Relaxed structures: Cu2BiSbS2F4

In Cu2BiSbS2F4, every F atom was replaced by H or Cl. Each began in the structure of Cu2BiSbS2F4, and the atoms and the lattice relaxed within its symmetry.

Cu2BiSbS2F4 (Amm2), unstable to distortion according to a learned potential, relaxed in r2SCAN (VASP):
{"group": "Amm2", "cell": {"a": 7.184, "b": 3.855, "c": 12.452}, "sites": [["Bi", "2a", 0, 0, 0.7395], ["Cu", "4c", 0.2542, 0, 0.0015], ["F", "4c", 0.202, 0, 0.3166], ["F", "4c", 0.3076, 0, 0.6828], ["S", "2a", 0, 0, 0.0878], ["S", "2b", 0.5, 0, 0.9075], ["Sb", "2b", 0.5, 0, 0.2633]]}

Cu2BiSbS2F4 (Amm2), unstable to distortion according to a learned potential, relaxed in PBEsol (GPAW):
{"group": "Amm2", "cell": {"a": 7.135, "b": 3.826, "c": 12.498}, "sites": [["Bi", "2a", 0, 0, 0.7411], ["Cu", "4c", 0.2533, 0, 0.0007], ["F", "4c", 0.1984, 0, 0.3165], ["F", "4c", 0.31, 0, 0.6837], ["S", "2a", 0, 0, 0.0888], ["S", "2b", 0.5, 0, 0.9066], ["Sb", "2b", 0.5, 0, 0.2615]]}

Cu2BiSbS2H4 (Amm2), unstable to distortion according to a learned potential, relaxed in PBEsol (GPAW):
{"group": "Amm2", "cell": {"a": 6.37, "b": 3.851, "c": 12.811}, "sites": [["Bi", "2b", 0.5, 0, 0.7537], ["Cu", "4c", 0.2227, 0, 0.0118], ["H", "4c", 0.1893, 0, 0.698], ["H", "4c", 0.2858, 0, 0.2962], ["S", "2a", 0, 0, 0.8899], ["S", "2b", 0.5, 0, 0.1032], ["Sb", "2a", 0, 0, 0.2413]]}

Cu2BiSbS2Cl4 (Amm2), relaxed in PBEsol (GPAW) (doubtful: two programs disagree under PBEsol):
{"group": "Amm2", "cell": {"a": 8.365, "b": 3.911, "c": 12.781}, "sites": [["Bi", "2a", 0, 0, 0.7035], ["Cl", "4c", 0.1907, 0, 0.3422], ["Cl", "4c", 0.3143, 0, 0.6368], ["Cu", "4c", 0.268, 0, 0.0218], ["S", "2a", 0, 0, 0.0599], ["S", "2b", 0.5, 0, 0.9347], ["Sb", "2b", 0.5, 0, 0.3003]]}
